Relaxed structures: NaLiTe

In NaLiTe, every Li atom was replaced by K, Ag or Cs. Each began in the structure of NaLiTe, and the atoms and the lattice relaxed within its symmetry.

NaLiTe (F-43m), relaxed in rSCAN (GPAW):
{"group": "F-43m", "cell": {"a": 6.968}, "sites": [["Li", "4b", 0, 0, 0.5], ["Na", "4a", 0, 0, 0], ["Te", "4c", 0.25, 0.25, 0.25]]}

NaKTe (F-43m), relaxed in rSCAN (GPAW):
{"group": "F-43m", "cell": {"a": 7.789}, "sites": [["K", "4b", 0, 0, 0.5], ["Na", "4a", 0, 0, 0], ["Te", "4c", 0.25, 0.25, 0.25]]}

NaAgTe (F-43m), relaxed in rSCAN (GPAW):
{"group": "F-43m", "cell": {"a": 6.889}, "sites": [["Ag", "4b", 0, 0, 0.5], ["Na", "4a", 0, 0, 0], ["Te", "4c", 0.25, 0.25, 0.25]]}

NaCsTe (F-43m), unstable to distortion according to a learned potential, relaxed in PBEsol (Quantum ESPRESSO):
{"group": "F-43m", "cell": {"a": 8.21}, "sites": [["Cs", "4b", 0, 0, 0.5], ["Na", "4a", 0, 0, 0], ["Te", "4c", 0.25, 0.25, 0.25]]}

NaCsTe (F-43m), unstable to distortion according to a learned potential, relaxed in rSCAN (GPAW):
{"group": "F-43m", "cell": {"a": 8.369}, "sites": [["Cs", "4b", 0, 0, 0.5], ["Na", "4a", 0, 0, 0], ["Te", "4c", 0.25, 0.25, 0.25]]}
